Relaxed structures: Y5Ru4Ni

Films of Y5Ru4Ni with (110) faces were cut to different thicknesses. Each has the bulk's composition, and bare surfaces. The in-plane lattice was held at the bulk's, and all atoms relaxed.

The (110) surface of Y5Ru4Ni (P4/mmm), 4.8 Å film, relaxed in r2SCAN:
20
Lattice="16.8473 0 0 0 4.8045 0 0 0 15.376" pbc="T T F"
Y 0 2.402 5.776
Y 6.751 2.402 6.393
Y 10.096 2.402 6.393
Y 3.544 2.402 6.455
Y 13.303 2.402 6.455
Ru 5.186 0 6.745
Ru 11.661 0 6.745
Ni 8.424 0 6.9
Ru 1.245 0 7.223
Ru 15.603 0 7.223
Ru 1.245 2.402 8.153
Ru 15.603 2.402 8.153
Ni 8.424 2.402 8.476
Ru 5.186 2.402 8.631
Ru 11.661 2.402 8.631
Y 3.544 0 8.921
Y 13.303 0 8.921
Y 6.751 0 8.983
Y 10.096 0 8.983
Y 0 0 9.6

The (110) surface of Y5Ru4Ni (P4/mmm), 4.8 Å film, relaxed in PBEsol:
20
Lattice="16.6626 0 0 0 4.752 0 0 0 15.376" pbc="T T F"
Y 0 2.376 5.786
Y 3.482 2.376 6.448
Y 6.673 2.376 6.398
Y 9.989 2.376 6.398
Y 13.181 2.376 6.448
Ru 5.111 0 6.776
Ru 11.552 0 6.776
Ni 8.331 0 6.917
Ru 1.244 0 7.211
Ru 15.418 0 7.211
Ru 1.244 2.376 8.165
Ru 15.418 2.376 8.165
Ni 8.331 2.376 8.459
Ru 5.111 2.376 8.6
Ru 11.552 2.376 8.6
Y 3.482 0 8.928
Y 13.181 0 8.928
Y 6.673 0 8.978
Y 9.989 0 8.978
Y 0 0 9.59

The (110) surface of Y5Ru4Ni (P4/mmm), 4.8 Å film, relaxed in r2SCAN+rVV10:
20
Lattice="16.777 0 0 0 4.7847 0 0 0 15.376" pbc="T T F"
Y 0 2.392 5.77
Y 3.525 2.392 6.449
Y 6.725 2.392 6.387
Y 10.052 2.392 6.387
Y 13.252 2.392 6.449
Ru 5.165 0 6.749
Ru 11.612 0 6.749
Ni 8.389 0 6.903
Ru 1.243 0 7.22
Ru 15.534 0 7.22
Ru 1.243 2.392 8.156
Ru 15.534 2.392 8.156
Ni 8.389 2.392 8.473
Ru 5.165 2.392 8.627
Ru 11.612 2.392 8.627
Y 3.525 0 8.927
Y 13.252 0 8.927
Y 6.725 0 8.989
Y 10.052 0 8.989
Y 0 0 9.606

The (110) surface of Y5Ru4Ni (P4/mmm), 7.1 Å film, relaxed in r2SCAN:
30
Lattice="16.8473 0 0 0 4.8045 0 0 0 17.752" pbc="T T F"
Y 6.71 2.402 6.442
Y 10.137 2.402 6.442
Y 0 2.402 6.47
Y 3.368 2.402 6.462
Y 13.479 2.402 6.462
Ru 1.677 0 6.632
Ru 5.096 0 6.629
Ru 11.751 0 6.629
Ru 15.17 0 6.632
Ni 8.424 0 6.665
Y 0 0 8.876
Y 3.409 0 8.876
Y 6.763 0 8.876
Y 10.084 0 8.876
Y 13.438 0 8.876
Ru 1.705 2.402 8.876
Ru 5.144 2.402 8.876
Ni 8.424 2.402 8.876
Ru 11.703 2.402 8.876
Ru 15.142 2.402 8.876
Ru 1.677 0 11.12
Ru 5.096 0 11.123
Ni 8.424 0 11.087
Ru 11.751 0 11.123
Ru 15.17 0 11.12
Y 0 2.402 11.282
Y 3.368 2.402 11.29
Y 6.71 2.402 11.31
Y 10.137 2.402 11.31
Y 13.479 2.402 11.29

The (110) surface of Y5Ru4Ni (P4/mmm), 7.1 Å film, relaxed in PBEsol:
30
Lattice="16.6626 0 0 0 4.752 0 0 0 17.752" pbc="T T F"
Y 0 2.376 6.48
Y 3.328 2.376 6.474
Y 6.632 2.376 6.457
Y 10.031 2.376 6.457
Y 13.334 2.376 6.474
Ru 1.66 0 6.682
Ru 5.03 0 6.671
Ni 8.331 0 6.682
Ru 11.633 0 6.671
Ru 15.002 0 6.682
Y 0 0 8.876
Y 3.377 0 8.876
Y 6.699 0 8.876
Y 9.964 0 8.876
Y 13.286 0 8.876
Ru 1.688 2.376 8.876
Ru 5.098 2.376 8.876
Ni 8.331 2.376 8.876
Ru 11.564 2.376 8.876
Ru 14.974 2.376 8.876
Ru 1.66 0 11.07
Ru 5.03 0 11.081
Ni 8.331 0 11.07
Ru 11.633 0 11.081
Ru 15.002 0 11.07
Y 0 2.376 11.272
Y 3.328 2.376 11.278
Y 6.632 2.376 11.295
Y 10.031 2.376 11.295
Y 13.334 2.376 11.278

The (110) surface of Y5Ru4Ni (P4/mmm), 7.1 Å film, relaxed in r2SCAN+rVV10:
30
Lattice="16.777 0 0 0 4.7847 0 0 0 17.752" pbc="T T F"
Y 6.684 2.392 6.441
Y 10.093 2.392 6.441
Y 0 2.392 6.469
Y 3.355 2.392 6.461
Y 13.422 2.392 6.461
Ru 1.671 0 6.641
Ru 5.073 0 6.636
Ru 11.704 0 6.636
Ru 15.106 0 6.641
Ni 8.389 0 6.67
Y 0 0 8.876
Y 3.396 0 8.876
Y 6.738 0 8.876
Y 10.039 0 8.876
Y 13.381 0 8.876
Ru 1.698 2.392 8.876
Ru 5.124 2.392 8.876
Ni 8.389 2.392 8.876
Ru 11.653 2.392 8.876
Ru 15.079 2.392 8.876
Ru 1.671 0 11.111
Ru 5.073 0 11.116
Ni 8.389 0 11.082
Ru 11.704 0 11.116
Ru 15.106 0 11.111
Y 0 2.392 11.283
Y 3.355 2.392 11.291
Y 6.684 2.392 11.311
Y 10.093 2.392 11.311
Y 13.422 2.392 11.291
